YAlB2N4 (P3m1)

YAlB2N4 was built from GaAlB2N4 (P3m1; itself made from BN by substitution) by replacing Ga by Y.

How was it computed?
The geometry is from rev-vdW-DF2 (Quantum ESPRESSO, 50 Ry cutoff) under symmetry constraints. Single-point runs followed with the hybrid HSE06@PBE (GPAW) and r2SCAN+rVV10 (VASP).

Computing times, on virtual CPUs of a shared server
Method | k-points | One run
rev-vdW-DF2 (Quantum ESPRESSO) | 15×15×4 | 3.3 min on 4 CPUs
r2SCAN+rVV10 (VASP) | 15×15×4 | not given
HSE06@PBE (GPAW) | 8×8×2 | not given
One run is the wall time to compute the 8-atom cell from scratch, at fixed geometry with those k-points, plus any analysis of its bands, orbitals and charges, which differs between methods.

A machine-learned potential finds that this structure, once disturbed, distorts and gains at least 608 meV per atom. The HSE06@PBE k-mesh misses a band edge, which was reached by a step of 0.09 eV along the rev-vdW-DF2 bands.

What does the calculation predict?
Property | Method and value
Band gap (eV) | rev-vdW-DF2 gives 0.49, HSE06@PBE gives 1.38, r2SCAN+rVV10 gives 0.66
Formation energy (eV/atom) | rev-vdW-DF2 gives −0.440
Volume per atom (Å³) | rev-vdW-DF2 gives 9.40

In rev-vdW-DF2 the gap is indirect; the valence edge is mainly N p.

Where are the atoms?
Trigonal, P3m1 (No. 156), with a = 2.904 Å, c = 10.298 Å
B 1a (0, 0, 0.9640), 1b (1/3, 2/3, 0.7343)
N 1b (1/3, 2/3, 0.0059), 1c (2/3, 1/3, 0.2674), 1b (1/3, 2/3, 0.5874), 1c (2/3, 1/3, 0.7823)
Al 1b (1/3, 2/3, 0.1948)
Y 1a (0, 0, 0.4641)

Y has 3 N at 2.10 Å; Al has 4 N at 1.84 to 1.95 Å.